Relaxed structures: In2SbSe

In In2SbSe, every In atom was replaced by Sc, Ga or Y. Each began in the structure of In2SbSe, and the atoms and the lattice relaxed within its symmetry.

In2SbSe (P4/mmm), relaxed in LDA (VASP):
{"group": "P4/mmm", "cell": {"a": 4.163, "c": 5.823}, "sites": [["In", "1a", 0, 0, 0], ["In", "1d", 0.5, 0.5, 0.5], ["Sb", "1b", 0, 0, 0.5], ["Se", "1c", 0.5, 0.5, 0]]}

In2SbSe (P4/mmm), relaxed in MS-B86bl (VASP):
{"group": "P4/mmm", "cell": {"a": 4.242, "c": 5.926}, "sites": [["In", "1a", 0, 0, 0], ["In", "1d", 0.5, 0.5, 0.5], ["Sb", "1b", 0, 0, 0.5], ["Se", "1c", 0.5, 0.5, 0]]}

In2SbSe (P4/mmm), relaxed in SCAN (GPAW):
{"group": "P4/mmm", "cell": {"a": 4.206, "c": 5.895}, "sites": [["In", "1a", 0, 0, 0], ["In", "1d", 0.5, 0.5, 0.5], ["Sb", "1b", 0, 0, 0.5], ["Se", "1c", 0.5, 0.5, 0]]}

Sc2SbSe (P4/mmm), relaxed in r2SCAN (our DFT code):
{"group": "P4/mmm", "cell": {"a": 4.028, "c": 5.688}, "sites": [["Sb", "1b", 0, 0, 0.5], ["Sc", "1a", 0, 0, 0], ["Sc", "1d", 0.5, 0.5, 0.5], ["Se", "1c", 0.5, 0.5, 0]]}

Sc2SbSe (P4/mmm), relaxed in MS-B86bl (VASP):
{"group": "P4/mmm", "cell": {"a": 4.042, "c": 5.71}, "sites": [["Sb", "1b", 0, 0, 0.5], ["Sc", "1a", 0, 0, 0], ["Sc", "1d", 0.5, 0.5, 0.5], ["Se", "1c", 0.5, 0.5, 0]]}

Sc2SbSe (P4/mmm), relaxed in SCAN (GPAW):
{"group": "P4/mmm", "cell": {"a": 4.012, "c": 5.672}, "sites": [["Sb", "1b", 0, 0, 0.5], ["Sc", "1a", 0, 0, 0], ["Sc", "1d", 0.5, 0.5, 0.5], ["Se", "1c", 0.5, 0.5, 0]]}

Sc2SbSe (P4/mmm), relaxed in LDA (SIESTA):
{"group": "P4/mmm", "cell": {"a": 3.95, "c": 5.58}, "sites": [["Sb", "1b", 0, 0, 0.5], ["Sc", "1a", 0, 0, 0], ["Sc", "1d", 0.5, 0.5, 0.5], ["Se", "1c", 0.5, 0.5, 0]]}

Ga2SbSe (P4/mmm), unstable to distortion according to a learned potential, relaxed in PBEsol (our DFT code):
{"group": "P4/mmm", "cell": {"a": 3.96, "c": 5.525}, "sites": [["Ga", "1a", 0, 0, 0], ["Ga", "1d", 0.5, 0.5, 0.5], ["Sb", "1b", 0, 0, 0.5], ["Se", "1c", 0.5, 0.5, 0]]}

Ga2SbSe (P4/mmm), unstable to distortion according to a learned potential, relaxed in MS-B86bl (VASP):
{"group": "P4/mmm", "cell": {"a": 3.985, "c": 5.549}, "sites": [["Ga", "1a", 0, 0, 0], ["Ga", "1d", 0.5, 0.5, 0.5], ["Sb", "1b", 0, 0, 0.5], ["Se", "1c", 0.5, 0.5, 0]]}

Ga2SbSe (P4/mmm), unstable to distortion according to a learned potential, relaxed in SCAN (GPAW):
{"group": "P4/mmm", "cell": {"a": 3.97, "c": 5.543}, "sites": [["Ga", "1a", 0, 0, 0], ["Ga", "1d", 0.5, 0.5, 0.5], ["Sb", "1b", 0, 0, 0.5], ["Se", "1c", 0.5, 0.5, 0]]}

Ga2SbSe (P4/mmm), unstable to distortion according to a learned potential, relaxed in HSE06 (our DFT code):
{"group": "P4/mmm", "cell": {"a": 3.951, "c": 5.672}, "sites": [["Ga", "1a", 0, 0, 0], ["Ga", "1d", 0.5, 0.5, 0.5], ["Sb", "1b", 0, 0, 0.5], ["Se", "1c", 0.5, 0.5, 0]]}

Ga2SbSe (P4/mmm), unstable to distortion according to a learned potential, relaxed in LDA (SIESTA):
{"group": "P4/mmm", "cell": {"a": 3.963, "c": 5.529}, "sites": [["Ga", "1a", 0, 0, 0], ["Ga", "1d", 0.5, 0.5, 0.5], ["Sb", "1b", 0, 0, 0.5], ["Se", "1c", 0.5, 0.5, 0]]}

Y2SbSe (P4/mmm), relaxed in PBEsol (our DFT code):
{"group": "P4/mmm", "cell": {"a": 4.193, "c": 5.915}, "sites": [["Sb", "1b", 0, 0, 0.5], ["Se", "1c", 0.5, 0.5, 0], ["Y", "1a", 0, 0, 0], ["Y", "1d", 0.5, 0.5, 0.5]]}

Y2SbSe (P4/mmm), relaxed in LDA (VASP):
{"group": "P4/mmm", "cell": {"a": 4.16, "c": 5.869}, "sites": [["Sb", "1b", 0, 0, 0.5], ["Se", "1c", 0.5, 0.5, 0], ["Y", "1a", 0, 0, 0], ["Y", "1d", 0.5, 0.5, 0.5]]}

Y2SbSe (P4/mmm), relaxed in MS-B86bl (VASP):
{"group": "P4/mmm", "cell": {"a": 4.253, "c": 5.996}, "sites": [["Sb", "1b", 0, 0, 0.5], ["Se", "1c", 0.5, 0.5, 0], ["Y", "1a", 0, 0, 0], ["Y", "1d", 0.5, 0.5, 0.5]]}

Y2SbSe (P4/mmm), relaxed in SCAN (GPAW):
{"group": "P4/mmm", "cell": {"a": 4.231, "c": 5.969}, "sites": [["Sb", "1b", 0, 0, 0.5], ["Se", "1c", 0.5, 0.5, 0], ["Y", "1a", 0, 0, 0], ["Y", "1d", 0.5, 0.5, 0.5]]}

Y2SbSe (P4/mmm), relaxed in HSE06 (our DFT code):
{"group": "P4/mmm", "cell": {"a": 4.232, "c": 5.981}, "sites": [["Sb", "1b", 0, 0, 0.5], ["Se", "1c", 0.5, 0.5, 0], ["Y", "1a", 0, 0, 0], ["Y", "1d", 0.5, 0.5, 0.5]]}

Sc2SbSe (P4/mmm), held on the lattice of In2SbSe, relaxed in r2SCAN (our DFT code):
{"group": "P4/mmm", "cell": {"a": 4.232, "c": 5.921}, "sites": [["Sb", "1b", 0, 0, 0.5], ["Sc", "1a", 0, 0, 0], ["Sc", "1d", 0.5, 0.5, 0.5], ["Se", "1c", 0.5, 0.5, 0]]}

Sc2SbSe (P4/mmm), held on the lattice of In2SbSe, relaxed in PBEsol (our DFT code):
{"group": "P4/mmm", "cell": {"a": 4.197, "c": 5.87}, "sites": [["Sb", "1b", 0, 0, 0.5], ["Sc", "1a", 0, 0, 0], ["Sc", "1d", 0.5, 0.5, 0.5], ["Se", "1c", 0.5, 0.5, 0]]}

Sc2SbSe (P4/mmm), held on the lattice of In2SbSe, relaxed in MS-B86bl (VASP):
{"group": "P4/mmm", "cell": {"a": 4.242, "c": 5.927}, "sites": [["Sb", "1b", 0, 0, 0.5], ["Sc", "1a", 0, 0, 0], ["Sc", "1d", 0.5, 0.5, 0.5], ["Se", "1c", 0.5, 0.5, 0]]}

Sc2SbSe (P4/mmm), held on the lattice of In2SbSe, relaxed in SCAN (GPAW):
{"group": "P4/mmm", "cell": {"a": 4.207, "c": 5.894}, "sites": [["Sb", "1b", 0, 0, 0.5], ["Sc", "1a", 0, 0, 0], ["Sc", "1d", 0.5, 0.5, 0.5], ["Se", "1c", 0.5, 0.5, 0]]}

Sc2SbSe (P4/mmm), held on the lattice of In2SbSe, relaxed in HSE06 (our DFT code):
{"group": "P4/mmm", "cell": {"a": 4.203, "c": 5.978}, "sites": [["Sb", "1b", 0, 0, 0.5], ["Sc", "1a", 0, 0, 0], ["Sc", "1d", 0.5, 0.5, 0.5], ["Se", "1c", 0.5, 0.5, 0]]}

Sc2SbSe (P4/mmm), held on the lattice of In2SbSe, relaxed in LDA (SIESTA):
{"group": "P4/mmm", "cell": {"a": 4.184, "c": 5.86}, "sites": [["Sb", "1b", 0, 0, 0.5], ["Sc", "1a", 0, 0, 0], ["Sc", "1d", 0.5, 0.5, 0.5], ["Se", "1c", 0.5, 0.5, 0]]}
